Sb3B5As8 (Pm)

This crystal was derived from Al3B5N8 (Pm; itself made from BN by substitution) by replacing N by As, then replacing Al by Sb.

VASP relaxed the cell in r2SCAN, with PBE PAW potentials (B, As, Sb), a 520 eV cutoff, Gaussian smearing of 0.1 eV. A copy was also relaxed with PBE (VASP).

Computing times, on virtual CPUs of a shared server
Method | k-points | One run
r2SCAN (VASP) | 3×9×4 | not given
r2SCAN (GPAW) | 3×9×4 | 19 min on 8 CPUs
PBE (VASP) | 3×9×4 | not given
revTPSS (VASP) | 3×9×4 | not given
PET-MAD-S 1.6 | n/a | under 1 s on 1 CPU
One run is the wall time to compute the 16-atom cell from scratch, at fixed geometry with those k-points, plus any analysis of its bands, orbitals and charges, which differs between methods.

An atom moved by 1.4 Å as the cell relaxed, so its bonds may not be those that it was built with. The cell's proportions changed by 26% as it relaxed. A machine-learned potential finds that this structure, once disturbed, distorts and gains at least 19 meV per atom. The density of states is a broadened average over interpolated bands, and can be 20% or more from the value at the Fermi level itself. The orbitals' densities at the program's own Fermi level add up to more than the r2SCAN density of states. Two such values in three are over 10% too low, and some by half. A review of the runs doubts the density of states, as the average over energy may be far from the value at the Fermi level itself, and can even change the other way.

The crystal is monoclinic (Pm). Its primitive cell in POSCAR format:
Sb3B5As8
1.0
10.0522 0 1.5394
0 3.387 0
-3.1853 0 9.3855
B As Sb
5 8 3
Direct
0.6555 0 0.4769
0.5786 0.5 0.7682
0.3123 0 0.5975
0.9505 0.5 0.6099
0.0242 0.5 0.4641
0.6979 0 0.793
0.5528 0.5 0.4064
0.4284 0.5 0.5996
0.209 0 0.229
0.1419 0 0.4521
0.0527 0.5 0.8138
0.8692 0.5 0.292
0.8301 0 0.6015
0.9531 0 0.116
0.4887 0.5 0.968
0.2551 0 0.8121

Formation energy (eV/atom): r2SCAN gives 0.210, PBE gives 0.239
Volume per atom (Å³): r2SCAN gives 21.01, PBE gives 21.47
Density of states within 0.4 eV of E_F (states/eV per atom): r2SCAN gives 0.17, PBE gives 0.18

It has no band gap in r2SCAN, and the states at the Fermi level are mainly As p and Sb p.

At 0 K, the machine-learned potential PET-MAD-S 1.6 finds it unstable, with imaginary vibration in a supercell of 64 atoms (down to 136i cm⁻¹). In r2SCAN it is unstable against its elements.